Relaxed structures: ZrNiAl

In ZrNiAl, one Zr atom in 9 was replaced by Sc or Hf. All runs used one cell of 27 atoms, in which the atoms and the lattice relaxed.

ZrNiAl (P-62m), relaxed in r2SCAN (VASP):
{"group": "P-62m", "cell": {"a": 6.875, "c": 3.479}, "sites": [["Al", "3f", 0, 0.2473, 0], ["Ni", "1b", 0, 0, 0.5], ["Ni", "2c", "1/3", "2/3", 0], ["Zr", "3g", 0, 0.59, 0.5]]}

ZrNiAl (P-62m), relaxed in PBEsol (VASP):
{"group": "P-62m", "cell": {"a": 6.837, "c": 3.464}, "sites": [["Al", "3f", 0, 0.2492, 0], ["Ni", "1b", 0, 0, 0.5], ["Ni", "2c", "1/3", "2/3", 0], ["Zr", "3g", 0, 0.5908, 0.5]]}

Sc substituting for Zr in ZrNiAl (P-62m), 1 in 9, relaxed in r2SCAN (VASP):
27
Lattice="6.8714 0 3.4789 -3.4358 5.951 3.479 -3.4358 -5.951 3.479" pbc="T T T"
Ni 0.01 0 1.731
Ni 3.427 -1.994 3.505
Al -0.849 -1.462 3.474
Al 1.695 0 3.488
Al -0.849 1.462 3.474
Ni 3.427 1.994 3.505
Zr -2.008 -3.511 5.22
Zr 1.397 -2.46 5.221
Zr -2.828 0 5.225
Ni -0.012 0 5.228
Zr 4.049 0 5.208
Zr 1.397 2.46 5.221
Zr -2.008 3.511 5.22
Ni -3.443 -1.998 6.935
Al 1.7 0 6.948
Ni -3.443 1.998 6.935
Al 2.591 -4.48 6.956
Ni 3.436 -1.983 6.953
Al -0.855 -1.468 6.966
Al -5.162 0 6.96
Al -0.855 1.468 6.966
Ni 3.436 1.983 6.953
Al 2.591 4.48 6.956
Zr 1.412 -2.442 8.693
Sc -2.819 0 8.702
Ni 0.024 0 8.697
Zr 1.412 2.442 8.693

Sc substituting for Zr in ZrNiAl (P-62m), 1 in 9, relaxed in PBEsol (VASP):
27
Lattice="6.8406 0 3.4559 -3.4203 5.9246 3.4559 -3.4203 -5.9246 3.4559" pbc="T T T"
Ni 0.006 0 1.717
Ni -0.007 -3.936 3.44
Ni -0.007 3.936 3.44
Ni 3.412 -1.984 3.476
Al -0.854 -1.467 3.451
Al 1.701 0 3.461
Al -0.854 1.467 3.451
Ni 3.412 1.984 3.476
Zr -2.005 -3.5 5.185
Zr 1.386 -2.438 5.187
Zr -2.807 0 5.193
Ni -0.012 0 5.196
Zr 4.038 0 5.17
Zr 1.386 2.438 5.187
Zr -2.005 3.5 5.185
Al 2.572 -4.447 6.905
Ni 3.421 -1.975 6.907
Al -0.86 -1.474 6.924
Al -5.123 0 6.917
Al 1.71 0 6.903
Al -0.86 1.474 6.924
Ni 3.421 1.975 6.907
Al 2.572 4.447 6.905
Zr 1.404 -2.427 8.635
Sc -2.8 0 8.645
Ni 0.029 0 8.64
Zr 1.404 2.427 8.635

Hf substituting for Zr in ZrNiAl (P-62m), 1 in 9, relaxed in r2SCAN (VASP):
27
Lattice="6.8756 0 3.4731 -3.4378 5.9462 3.473 -3.4378 -5.9462 3.473" pbc="T T T"
Ni -0.024 0 1.737
Al 1.706 0 3.446
Ni 0.003 -3.974 3.508
Ni -3.439 -1.981 3.478
Al -0.856 -1.47 3.482
Al -0.856 1.47 3.482
Ni -3.439 1.981 3.478
Ni 0.003 3.974 3.508
Zr -2.04 -3.508 5.212
Zr 1.42 -2.432 5.205
Zr -2.823 0 5.225
Ni 0.014 0 5.207
Zr 4.049 0 5.198
Zr 1.42 2.432 5.205
Zr -2.04 3.508 5.212
Al 2.583 -4.475 6.94
Ni 0.005 -3.975 6.906
Al -0.846 -1.471 6.943
Al -0.846 1.471 6.943
Ni 0.005 3.975 6.906
Al 2.583 4.475 6.94
Al -5.174 0 6.964
Al 1.704 0 6.955
Zr 1.41 -2.443 8.684
Hf -2.798 0 8.678
Ni -0.005 0 8.685
Zr 1.41 2.443 8.684

Hf substituting for Zr in ZrNiAl (P-62m), 1 in 9, relaxed in PBEsol (VASP):
27
Lattice="6.8403 0 3.4564 -3.4201 5.9151 3.4562 -3.4201 -5.9151 3.4562" pbc="T T T"
Ni -0.02 0 1.73
Al 1.708 0 3.436
Ni 0.003 -3.953 3.485
Ni -3.421 -1.971 3.462
Al -0.858 -1.474 3.465
Al -0.858 1.474 3.465
Ni -3.421 1.971 3.462
Ni 0.003 3.953 3.485
Zr -2.03 -3.496 5.187
Zr 1.41 -2.416 5.181
Zr -2.803 0 5.199
Ni 0.012 0 5.183
Zr 4.035 0 5.174
Zr 1.41 2.416 5.181
Zr -2.03 3.496 5.187
Al 2.566 -4.44 6.908
Ni 0.005 -3.954 6.878
Al -0.848 -1.477 6.907
Al -5.138 0 6.924
Al 1.708 0 6.921
Al -0.848 1.477 6.907
Ni 0.005 3.954 6.878
Al 2.566 4.44 6.908
Zr 1.399 -2.426 8.642
Hf -2.782 0 8.636
Ni -0.009 0 8.64
Zr 1.399 2.426 8.642
